Relaxed structures: In2AlP3

The Al and In atoms of In2AlP3 were arranged in different patterns on the sites that they share. All patterns used one cell of 12 atoms with 6 of these sites, and the atoms and the lattice relaxed.

In2AlP3 (P-3m1), P-3m1 order with 33% unlike pairs, relaxed in PBE (VASP):
{"group": "P-3m1", "cell": {"a": 3.808, "c": 9.343}, "sites": [["Al", "1a", 0, 0, 0], ["In", "2d", "1/3", "2/3", 0.6745], ["P", "1b", 0, 0, 0.5], ["P", "2d", "1/3", "2/3", 0.1433]]}

In2AlP3 (P-3m1), P3m1 order with 33% unlike pairs, relaxed in PBE (VASP):
{"group": "P-3m1", "cell": {"a": 3.812, "c": 18.644}, "sites": [["Al", "2d", "1/3", "2/3", 0.8378], ["In", "1a", 0, 0, 0], ["In", "1b", 0, 0, 0.5], ["In", "2d", "1/3", "2/3", 0.3249], ["P", "2c", 0, 0, 0.2336], ["P", "2d", "1/3", "2/3", 0.0911], ["P", "2d", "1/3", "2/3", 0.5874]]}

In2AlP3 (P-3m1), P-3m1 order with 17% unlike pairs, relaxed in PBE (VASP):
{"group": "P-3m1", "cell": {"a": 3.816, "c": 18.611}, "sites": [["Al", "2d", "1/3", "2/3", 0.0761], ["In", "2c", 0, 0, 0.2379], ["In", "2d", "1/3", "2/3", 0.5877], ["P", "1a", 0, 0, 0], ["P", "1b", 0, 0, 0.5], ["P", "2d", "1/3", "2/3", 0.3245], ["P", "2d", "1/3", "2/3", 0.8545]]}

In2AlP3 (P-3m1), P3m1 order with 17% unlike pairs, relaxed in PBE (VASP):
{"group": "P-3m1", "cell": {"a": 3.816, "c": 18.606}, "sites": [["Al", "2d", "1/3", "2/3", 0.5761], ["In", "2c", 0, 0, 0.2622], ["In", "2d", "1/3", "2/3", 0.0877], ["P", "1a", 0, 0, 0], ["P", "1b", 0, 0, 0.5], ["P", "2d", "1/3", "2/3", 0.3545], ["P", "2d", "1/3", "2/3", 0.8244]]}
